Relaxed structures: GeSe

In a sheet of GeSe, every Se atom was replaced by S or Te. Each began in the structure of GeSe, and the atoms and the in-plane lattice relaxed within its symmetry.

A sheet of GeSe, relaxed in PBEsol (GPAW):
4
Lattice="4.0472 0 0 0 3.9433 0 0 0 15.7573" pbc="T T F"
Se 2.149 2.957 6.554
Ge 0.353 0.986 6.71
Ge 2.376 2.957 9.047
Se 0.126 0.986 9.204

A sheet of GeSe, relaxed in rev-vdW-DF2 (VASP):
4
Lattice="4.2459 0 0 0 3.9603 0 0 0 15.7573" pbc="T T F"
Se 2.196 2.97 6.589
Ge 0.429 0.99 6.653
Ge 2.552 2.97 9.104
Se 0.073 0.99 9.169

A sheet of GeS, relaxed in PBEsol (GPAW):
4
Lattice="3.9809 0 0 0 3.7525 0 0 0 15.4642" pbc="T T F"
Ge 0.391 0.938 6.529
S 2.07 2.814 6.577
S 0.079 0.938 8.887
Ge 2.382 2.814 8.935

A sheet of GeS, relaxed in LDA (CP2K):
4
Lattice="4.0564 0 0 0 3.6684 0 0 0 15.4642" pbc="T T F"
Ge 0.436 0.917 6.499
S 2.072 2.751 6.634
S 0.043 0.917 8.831
Ge 2.464 2.751 8.966

A sheet of GeTe, relaxed in PBEsol (GPAW):
4
Lattice="4.2156 0 0 0 4.168 0 0 0 15.8323" pbc="T T F"
Te 2.274 3.126 6.398
Ge 0.332 1.042 6.744
Ge 2.44 3.126 9.089
Te 0.166 1.042 9.434

A sheet of GeTe, relaxed in rev-vdW-DF2 (VASP):
4
Lattice="4.3554 0 0 0 4.2218 0 0 0 15.8323" pbc="T T F"
Te 2.303 3.166 6.396
Ge 0.389 1.055 6.712
Ge 2.567 3.166 9.12
Te 0.126 1.055 9.436

A sheet of GeTe, relaxed in r2SCAN (GPAW):
4
Lattice="4.4734 0 0 0 4.178 0 0 0 15.8323" pbc="T T F"
Te 2.314 3.134 6.456
Ge 0.451 1.045 6.694
Ge 2.688 3.134 9.138
Te 0.077 1.045 9.377

A sheet of GeS, held on the lattice of GeSe, relaxed in PBEsol (GPAW):
4
Lattice="4.0457 0 0 0 3.9444 0 0 0 15.7573" pbc="T T F"
Ge 0.433 0.986 6.684
S 2.068 2.958 6.741
S 0.046 0.986 9.016
Ge 2.455 2.958 9.073
